Relaxed structures: Bi2STe2

In Bi2STe2, every Bi atom was replaced by Ga, As or In. Each began in the structure of Bi2STe2, and the atoms and the lattice relaxed within its symmetry.

In2STe2 (R3m), relaxed in PBE+D3(BJ) (GPAW):
{"group": "R3m", "cell": {"a": 4.077, "c": 28.226}, "sites": [["In", "3a", 0, 0, 0.4007], ["In", "3a", 0, 0, 0.5924], ["S", "3a", 0, 0, 0.2186], ["Te", "3a", 0, 0, 0.791], ["Te", "3a", 0, 0, 0.9974]]}
